Relaxed structures: CoSn2

In CoSn2, one Co atom in 8 was replaced by Al, Pd or Au. All runs used one cell of 24 atoms, in which the atoms and the lattice relaxed.

Al substituting for Co in CoSn2 (I4/mcm), 1 in 8, relaxed in r2SCAN:
{"group": "I422", "cell": {"a": 9.035, "c": 10.98}, "sites": [["Al", "2b", 0, 0, 0.5], ["Co", "2a", 0, 0, 0], ["Co", "4c", 0, 0.5, 0], ["Co", "4d", 0, 0.5, 0.25], ["Co", "4e", 0, 0, 0.2828], ["Sn", "16k", 0.0836, 0.2457, 0.8738], ["Sn", "16k", 0.0861, 0.2658, 0.3706]]}

Al substituting for Co in CoSn2 (I4/mcm), 1 in 8, relaxed in PBEsol:
{"group": "I422", "cell": {"a": 8.994, "c": 10.895}, "sites": [["Al", "2b", 0, 0, 0.5], ["Co", "2a", 0, 0, 0], ["Co", "4c", 0, 0.5, 0], ["Co", "4d", 0, 0.5, 0.25], ["Co", "4e", 0, 0, 0.2789], ["Sn", "16k", 0.084, 0.246, 0.8736], ["Sn", "16k", 0.0865, 0.2651, 0.3711]]}

Al substituting for Co in CoSn2 (I4/mcm), 1 in 8, relaxed in r2SCAN+rVV10:
{"group": "I422", "cell": {"a": 8.998, "c": 10.917}, "sites": [["Al", "2b", 0, 0, 0.5], ["Co", "2a", 0, 0, 0], ["Co", "4c", 0, 0.5, 0], ["Co", "4d", 0, 0.5, 0.25], ["Co", "4e", 0, 0, 0.2802], ["Sn", "16k", 0.0835, 0.2459, 0.8736], ["Sn", "16k", 0.0865, 0.2653, 0.3708]]}

Pd substituting for Co in CoSn2 (I4/mcm), 1 in 8, relaxed in r2SCAN:
{"group": "I422", "cell": {"a": 8.968, "c": 10.966}, "sites": [["Co", "2a", 0, 0, 0], ["Co", "4c", 0, 0.5, 0], ["Co", "4d", 0, 0.5, 0.25], ["Co", "4e", 0, 0, 0.2475], ["Pd", "2b", 0, 0, 0.5], ["Sn", "16k", 0.0833, 0.257, 0.3705], ["Sn", "16k", 0.0852, 0.2491, 0.8761]]}

Pd substituting for Co in CoSn2 (I4/mcm), 1 in 8, relaxed in PBEsol:
{"group": "I422", "cell": {"a": 8.92, "c": 10.908}, "sites": [["Co", "2a", 0, 0, 0], ["Co", "4c", 0, 0.5, 0], ["Co", "4d", 0, 0.5, 0.25], ["Co", "4e", 0, 0, 0.2476], ["Pd", "2b", 0, 0, 0.5], ["Sn", "16k", 0.0839, 0.2566, 0.371], ["Sn", "16k", 0.0854, 0.2492, 0.876]]}

Pd substituting for Co in CoSn2 (I4/mcm), 1 in 8, relaxed in r2SCAN+rVV10:
{"group": "I422", "cell": {"a": 8.931, "c": 10.913}, "sites": [["Co", "2a", 0, 0, 0], ["Co", "4c", 0, 0.5, 0], ["Co", "4d", 0, 0.5, 0.25], ["Co", "4e", 0, 0, 0.2475], ["Pd", "2b", 0, 0, 0.5], ["Sn", "16k", 0.0835, 0.2569, 0.3706], ["Sn", "16k", 0.0853, 0.2492, 0.8761]]}

Au substituting for Co in CoSn2 (I4/mcm), 1 in 8, relaxed in r2SCAN:
{"group": "I422", "cell": {"a": 9.019, "c": 10.99}, "sites": [["Au", "2b", 0, 0, 0.5], ["Co", "2a", 0, 0, 0], ["Co", "4c", 0, 0.5, 0], ["Co", "4d", 0, 0.5, 0.25], ["Co", "4e", 0, 0, 0.2532], ["Sn", "16k", 0.0848, 0.2625, 0.3687], ["Sn", "16k", 0.0857, 0.2478, 0.8759]]}

Au substituting for Co in CoSn2 (I4/mcm), 1 in 8, relaxed in PBEsol:
{"group": "I422", "cell": {"a": 8.969, "c": 10.937}, "sites": [["Au", "2b", 0, 0, 0.5], ["Co", "2a", 0, 0, 0], ["Co", "4c", 0, 0.5, 0], ["Co", "4d", 0, 0.5, 0.25], ["Co", "4e", 0, 0, 0.2527], ["Sn", "16k", 0.0852, 0.2619, 0.3693], ["Sn", "16k", 0.0858, 0.248, 0.8758]]}

Au substituting for Co in CoSn2 (I4/mcm), 1 in 8, relaxed in r2SCAN+rVV10:
{"group": "I422", "cell": {"a": 8.98, "c": 10.937}, "sites": [["Au", "2b", 0, 0, 0.5], ["Co", "2a", 0, 0, 0], ["Co", "4c", 0, 0.5, 0], ["Co", "4d", 0, 0.5, 0.25], ["Co", "4e", 0, 0, 0.2528], ["Sn", "16k", 0.085, 0.2622, 0.3688], ["Sn", "16k", 0.0858, 0.248, 0.8759]]}
